Computed properties of Hf3ZrN4Se2 (Cm)

This crystal was derived from Hf2N2Se (P-3m1) by replacing 25% of the Hf by Zr in an ordered pattern.

How was it computed?
We optimised the atoms and lattice with plane-wave HSE06 in our DFT code, keeping the symmetry. We then ran RPA@r2SCAN (VASP) on the result. For comparison we relaxed it with r2SCAN (our DFT code).

Computing times, on virtual CPUs of a shared AMD EPYC server
Method | k-points | One run
HSE06 (our DFT code) | 4×4×4 | 2.1 min on 2 CPUs
r2SCAN (our DFT code) | 7×7×7 | 3.6 min on 1 CPU
DD-RSH-CAM (our DFT code) | 4×4×4 | 2 min on 2 CPUs
G0W0@r2SCAN (VASP) | 3×3×3 | not given
evGW0@PBEsol (VASP) | 3×3×3 | not given
RPA@r2SCAN (VASP) | n/a | not given
One run is the wall time to compute the 10-atom cell from scratch, at fixed geometry with those k-points, plus any analysis of its bands, orbitals and charges, which differs between methods. One run of DD-RSH-CAM (our DFT code) leaves out the run for its permittivity. Semilocal runs correct the energies, forces and stresses of HSE06 (our DFT code) for a coarse k-mesh, and a single run's time leaves them out. The RPA's time for a cell covers about twenty starts of its program, on the primitive cell and several k-meshes, which count as one run.

The RPA's numerical error is about 5 meV per atom in a crystal with a clear gap and 15 in one without, or at times three times that, so it doesn't resolve smaller differences. The HSE06 k-mesh is coarse, which can put its gap about 0.05 eV off.

Where are the atoms?
data_Hf3ZrN4Se2
_symmetry_space_group_name_H-M 'Cm'
_symmetry_Int_Tables_number 8
_cell_length_a 14.663
_cell_length_b 3.615
_cell_length_c 6.26
_cell_angle_alpha 90
_cell_angle_beta 115.27
_cell_angle_gamma 90
loop_
_atom_site_label
_atom_site_fract_x
_atom_site_fract_y
_atom_site_fract_z
N1 0.3157 0 0.9822
N2 0.8155 0 0.4824
N3 0.6849 0 0.0192
N4 0.1849 0 0.5172
Se1 0.9999 0 0.0009
Se2 0.4998 0 0.4989
Zr1 0.1519 0 0.8185
Hf1 0.6528 0 0.3195
Hf2 0.8472 0 0.1805
Hf3 0.3474 0 0.6807

What does the calculation predict?
Property | HSE06 | r2SCAN | RPA@r2SCAN
Band gap (eV) | 1.35 | 0.86 | n/a
Formation energy (eV/atom) | −1.777 | −1.882 | −1.756
Volume per atom (Å³) | 15.01 | 15.07 | n/a
Harmonic-mean electron mass (m_e) | n/a | 0.424 | n/a
Harmonic-mean hole mass (m_e) | n/a | 0.42 | n/a

In HSE06 the gap is indirect. The self-consistent evGW0@PBEsol in the program VASP gives a band gap of 1.25 eV. PBEsol in our DFT code disagrees on the band gap, giving 0.45 eV.

What is known of its stability?
At 0 K, HSE06 finds no imaginary vibration at the zone centre.